Relaxed structures: SrGa5

Films of SrGa5 were cut with (10-10) or (11-20) faces. Each has the bulk's composition, and bare surfaces. The in-plane lattice was held at the bulk's, and all atoms relaxed.

SrGa5 (P6/mmm), relaxed in r2SCAN:
{"group": "P6/mmm", "cell": {"a": 4.563, "c": 6.951}, "sites": [["Ga", "1b", 0, 0, 0.5], ["Ga", "4h", "1/3", "2/3", 0.3017], ["Sr", "1a", 0, 0, 0]]}

The (10-10) surface of SrGa5 (P6/mmm), 11.8 Å film, relaxed in r2SCAN:
18
Lattice="4.5634 0 0 0 6.9504 0 0 0 23.5195" pbc="T T F"
Ga 0 2.112 6.625
Ga 2.282 3.475 6.621
Ga 0 4.838 6.625
Sr 2.282 0 7.711
Ga 0 2.097 9.226
Ga 0 4.853 9.226
Ga 2.282 2.12 10.436
Ga 2.282 4.83 10.436
Sr 0 0 11.76
Ga 0 3.475 11.76
Ga 2.282 2.12 13.083
Ga 2.282 4.83 13.083
Ga 0 2.097 14.294
Ga 0 4.853 14.294
Sr 2.282 0 15.809
Ga 0 2.112 16.894
Ga 2.282 3.475 16.898
Ga 0 4.838 16.894

The (10-10) surface of SrGa5 (P6/mmm), 11.8 Å film, relaxed in PBEsol:
18
Lattice="4.5555 0 0 0 6.7853 0 0 0 23.5195" pbc="T T F"
Ga 0 2.02 6.612
Ga 0 4.765 6.612
Ga 2.278 3.393 7.015
Sr 2.278 0 7.776
Ga 0 2.024 9.215
Ga 0 4.761 9.215
Ga 2.278 2.035 10.444
Ga 2.278 4.751 10.444
Sr 0 0 11.76
Ga 0 3.393 11.76
Ga 2.278 2.035 13.075
Ga 2.278 4.751 13.075
Ga 0 2.024 14.305
Ga 0 4.761 14.305
Sr 2.278 0 15.743
Ga 2.278 3.393 16.504
Ga 0 2.02 16.908
Ga 0 4.765 16.908

The (11-20) surface of SrGa5 (P6/mmm), 11.4 Å film, relaxed in r2SCAN:
30
Lattice="6.9504 0 0 0 7.9041 0 0 0 22.1102" pbc="T T F"
Ga 2.153 1.312 6.598
Ga 4.797 1.312 6.598
Sr 0 3.952 6.619
Ga 2.153 6.593 6.598
Ga 4.797 6.593 6.598
Ga 3.475 3.952 6.778
Sr 0 0 8.795
Ga 3.475 0 8.82
Ga 2.072 2.64 8.84
Ga 4.879 2.64 8.84
Ga 2.072 5.264 8.84
Ga 4.879 5.264 8.84
Ga 2.089 1.305 11.055
Ga 4.861 1.305 11.055
Sr 0 3.952 11.055
Ga 3.475 3.952 11.055
Ga 2.089 6.599 11.055
Ga 4.861 6.599 11.055
Sr 0 0 13.315
Ga 3.475 0 13.291
Ga 2.072 2.64 13.27
Ga 4.879 2.64 13.27
Ga 2.072 5.264 13.27
Ga 4.879 5.264 13.27
Ga 3.475 3.952 15.332
Ga 2.153 1.312 15.513
Ga 4.797 1.312 15.513
Sr 0 3.952 15.491
Ga 2.153 6.593 15.513
Ga 4.797 6.593 15.513

The (11-20) surface of SrGa5 (P6/mmm), 11.4 Å film, relaxed in PBEsol:
30
Lattice="6.7853 0 0 0 7.8904 0 0 0 22.1102" pbc="T T F"
Ga 2.066 1.312 6.594
Ga 4.719 1.312 6.594
Sr 0 3.945 6.624
Ga 2.066 6.579 6.594
Ga 4.719 6.579 6.594
Ga 3.393 3.945 6.777
Sr 0 0 8.807
Ga 3.393 0 8.818
Ga 1.994 2.631 8.841
Ga 4.792 2.631 8.841
Ga 1.994 5.259 8.841
Ga 4.792 5.259 8.841
Ga 2.011 1.305 11.055
Ga 4.774 1.305 11.055
Sr 0 3.945 11.055
Ga 3.393 3.945 11.055
Ga 2.011 6.586 11.055
Ga 4.774 6.586 11.055
Sr 0 0 13.303
Ga 3.393 0 13.292
Ga 1.994 2.631 13.27
Ga 4.792 2.631 13.27
Ga 1.994 5.259 13.27
Ga 4.792 5.259 13.27
Ga 3.393 3.945 15.334
Ga 2.066 1.312 15.516
Ga 4.719 1.312 15.516
Sr 0 3.945 15.486
Ga 2.066 6.579 15.516
Ga 4.719 6.579 15.516
